Relaxed structures: MoN

A uniaxial stress strained MoN along [1-100]. Positive strain is tensile. The atoms and the rest of the lattice relaxed, so that the only stress is the imposed one.

MoN (P-6m2), -2% uniaxial strain along [1-100], relaxed in PBEsol (VASP):
{"group": "Amm2", "cell": {"a": 2.841, "b": 2.858, "c": 4.831}, "sites": [["Mo", "2a", 0, 0, 0.0006], ["N", "2b", 0.5, 0, 0.666]]}

MoN (P-6m2), -2% uniaxial strain along [1-100], relaxed in PBE (Quantum ESPRESSO):
{"group": "Amm2", "cell": {"a": 2.863, "b": 2.882, "c": 4.872}, "sites": [["Mo", "2a", 0, 0, 0.0005], ["N", "2b", 0.5, 0, 0.6661]]}

MoN (P-6m2), -2% uniaxial strain along [1-100], relaxed in r2SCAN (VASP):
{"group": "Amm2", "cell": {"a": 2.863, "b": 2.875, "c": 4.863}, "sites": [["Mo", "2a", 0, 0, 0.0005], ["N", "2b", 0.5, 0, 0.6662]]}

MoN (P-6m2), -2% uniaxial strain along [1-100], relaxed in LDA (CP2K):
{"group": "Amm2", "cell": {"a": 2.832, "b": 2.847, "c": 4.813}, "sites": [["Mo", "2a", 0, 0, 0.0007], ["N", "2b", 0.5, 0, 0.666]]}

MoN (P-6m2), -1% uniaxial strain along [1-100], relaxed in PBEsol (VASP):
{"group": "Amm2", "cell": {"a": 2.834, "b": 2.852, "c": 4.88}, "sites": [["Mo", "2a", 0, 0, 0.0003], ["N", "2b", 0.5, 0, 0.6664]]}

MoN (P-6m2), -1% uniaxial strain along [1-100], relaxed in PBE (Quantum ESPRESSO):
{"group": "Amm2", "cell": {"a": 2.856, "b": 2.876, "c": 4.922}, "sites": [["Mo", "2a", 0, 0, 0.0002], ["N", "2b", 0.5, 0, 0.6665]]}

MoN (P-6m2), -1% uniaxial strain along [1-100], relaxed in r2SCAN (VASP):
{"group": "Amm2", "cell": {"a": 2.854, "b": 2.87, "c": 4.913}, "sites": [["Mo", "2a", 0, 0, 0.0002], ["N", "2b", 0.5, 0, 0.6664]]}

MoN (P-6m2), -1% uniaxial strain along [1-100], relaxed in LDA (CP2K):
{"group": "Amm2", "cell": {"a": 2.824, "b": 2.841, "c": 4.862}, "sites": [["Mo", "2a", 0, 0, 0.0003], ["N", "2b", 0.5, 0, 0.6664]]}

MoN (P-6m2), +1% uniaxial strain along [1-100], relaxed in PBEsol (VASP):
{"group": "Amm2", "cell": {"a": 2.82, "b": 2.841, "c": 4.978}, "sites": [["Mo", "2a", 0, 0, 0.0002], ["N", "2b", 0.5, 0, 0.3331]]}

MoN (P-6m2), +1% uniaxial strain along [1-100], relaxed in PBE (Quantum ESPRESSO):
{"group": "Amm2", "cell": {"a": 2.842, "b": 2.865, "c": 5.021}, "sites": [["Mo", "2a", 0, 0, 0.0002], ["N", "2b", 0.5, 0, 0.3332]]}

MoN (P-6m2), +1% uniaxial strain along [1-100], relaxed in r2SCAN (VASP):
{"group": "Amm2", "cell": {"a": 2.839, "b": 2.86, "c": 5.012}, "sites": [["Mo", "2a", 0, 0, 0.0002], ["N", "2b", 0.5, 0, 0.3332]]}

MoN (P-6m2), +1% uniaxial strain along [1-100], relaxed in LDA (CP2K):
{"group": "Amm2", "cell": {"a": 2.809, "b": 2.83, "c": 4.96}, "sites": [["Mo", "2a", 0, 0, 0.0003], ["N", "2b", 0.5, 0, 0.3331]]}

MoN (P-6m2), +2% uniaxial strain along [1-100], relaxed in PBEsol (VASP):
{"group": "Amm2", "cell": {"a": 2.813, "b": 2.836, "c": 5.028}, "sites": [["Mo", "2a", 0, 0, 0.0004], ["N", "2b", 0.5, 0, 0.3329]]}

MoN (P-6m2), +2% uniaxial strain along [1-100], relaxed in PBE (Quantum ESPRESSO):
{"group": "Amm2", "cell": {"a": 2.834, "b": 2.86, "c": 5.071}, "sites": [["Mo", "2a", 0, 0, 0.0003], ["N", "2b", 0.5, 0, 0.333]]}

MoN (P-6m2), +2% uniaxial strain along [1-100], relaxed in r2SCAN (VASP):
{"group": "Amm2", "cell": {"a": 2.831, "b": 2.855, "c": 5.061}, "sites": [["Mo", "2a", 0, 0, 0.0003], ["N", "2b", 0.5, 0, 0.3331]]}

MoN (P-6m2), +2% uniaxial strain along [1-100], relaxed in LDA (CP2K):
{"group": "Amm2", "cell": {"a": 2.802, "b": 2.825, "c": 5.009}, "sites": [["Mo", "2a", 0, 0, 0.0005], ["N", "2b", 0.5, 0, 0.3328]]}

MoN (P-6m2), +2% uniaxial strain along [1-100], other dimensions held, relaxed in PBEsol (VASP):
{"group": "Amm2", "cell": {"a": 2.827, "b": 2.846, "c": 5.028}, "sites": [["Mo", "2a", 0, 0, 0.0003], ["N", "2b", 0.5, 0, 0.333]]}

MoN (P-6m2), +2% uniaxial strain along [1-100], other dimensions held, relaxed in PBE (Quantum ESPRESSO):
{"group": "Amm2", "cell": {"a": 2.849, "b": 2.87, "c": 5.071}, "sites": [["Mo", "2a", 0, 0, 0.0002], ["N", "2b", 0.5, 0, 0.3331]]}

MoN (P-6m2), +2% uniaxial strain along [1-100], other dimensions held, relaxed in r2SCAN (VASP):
{"group": "Amm2", "cell": {"a": 2.846, "b": 2.865, "c": 5.061}, "sites": [["Mo", "2a", 0, 0, 0.0002], ["N", "2b", 0.5, 0, 0.3331]]}

MoN (P-6m2), +2% uniaxial strain along [1-100], other dimensions held, relaxed in LDA (CP2K):
{"group": "Amm2", "cell": {"a": 2.817, "b": 2.835, "c": 5.009}, "sites": [["Mo", "2a", 0, 0, 0.0004], ["N", "2b", 0.5, 0, 0.333]]}
